Relaxed structures: Y5ScGa2O2

In Y5ScGa2O2, every Ga atom was replaced by Al, Fe or In. Each began in the structure of Y5ScGa2O2, and the atoms and the lattice relaxed within its symmetry.

Y5ScGa2O2 (Amm2), relaxed in PBEsol:
{"group": "Amm2", "cell": {"a": 9.127, "b": 3.56, "c": 12.129}, "sites": [["Ga", "2a", 0, 0, 0.2568], ["Ga", "2b", 0.5, 0, 0.7339], ["O", "4c", 0.2593, 0, 0.0016], ["Sc", "2b", 0.5, 0, 0.0526], ["Y", "2a", 0, 0, 0.9485], ["Y", "4c", 0.2041, 0, 0.6285], ["Y", "4c", 0.3071, 0, 0.374]]}

Y5ScGa2O2 (Amm2), relaxed in HSE06:
{"group": "Amm2", "cell": {"a": 9.211, "b": 3.616, "c": 12.304}, "sites": [["Ga", "2a", 0, 0, 0.256], ["Ga", "2b", 0.5, 0, 0.7347], ["O", "4c", 0.2607, 0, 0.0022], ["Sc", "2b", 0.5, 0, 0.0531], ["Y", "2a", 0, 0, 0.9462], ["Y", "4c", 0.2023, 0, 0.6272], ["Y", "4c", 0.3082, 0, 0.3756]]}

Y5ScAl2O2 (Amm2), relaxed in HSE06:
{"group": "Amm2", "cell": {"a": 9.335, "b": 3.603, "c": 12.453}, "sites": [["Al", "2a", 0, 0, 0.2575], ["Al", "2b", 0.5, 0, 0.7346], ["O", "4c", 0.2611, 0, 0.0019], ["Sc", "2b", 0.5, 0, 0.0481], ["Y", "2a", 0, 0, 0.952], ["Y", "4c", 0.207, 0, 0.6259], ["Y", "4c", 0.3042, 0, 0.3761]]}

Y5ScIn2O2 (Amm2), relaxed in HSE06:
{"group": "Amm2", "cell": {"a": 9.514, "b": 3.644, "c": 12.643}, "sites": [["In", "2a", 0, 0, 0.2529], ["In", "2b", 0.5, 0, 0.7392], ["O", "4c", 0.2629, 0, 0.0021], ["Sc", "2b", 0.5, 0, 0.0418], ["Y", "2a", 0, 0, 0.9572], ["Y", "4c", 0.2114, 0, 0.6235], ["Y", "4c", 0.3001, 0, 0.3789]]}

Y5ScFe2O2 (Amm2), held on the lattice of Y5ScGa2O2, spin-polarized, relaxed in PBEsol (doubtful):
{"group": "Amm2", "cell": {"a": 9.127, "b": 3.56, "c": 12.129}, "sites": [["Fe", "2a", 0, 0, 0.2624], ["Fe", "2b", 0.5, 0, 0.7288], ["O", "4c", 0.2605, 0, 0.0015], ["Sc", "2b", 0.5, 0, 0.0655], ["Y", "2a", 0, 0, 0.9353], ["Y", "4c", 0.1961, 0, 0.6342], ["Y", "4c", 0.3182, 0, 0.3683]]}

Y5ScFe2O2 (Amm2), held on the lattice of Y5ScGa2O2, spin-polarized, relaxed in HSE06 (doubtful):
{"group": "Amm2", "cell": {"a": 9.209, "b": 3.616, "c": 12.303}, "sites": [["Fe", "2a", 0, 0, 0.2594], ["Fe", "2b", 0.5, 0, 0.7301], ["O", "4c", 0.2621, 0, 0.0052], ["Sc", "2b", 0.5, 0, 0.0549], ["Y", "2a", 0, 0, 0.9436], ["Y", "4c", 0.1993, 0, 0.6285], ["Y", "4c", 0.3176, 0, 0.3724]]}
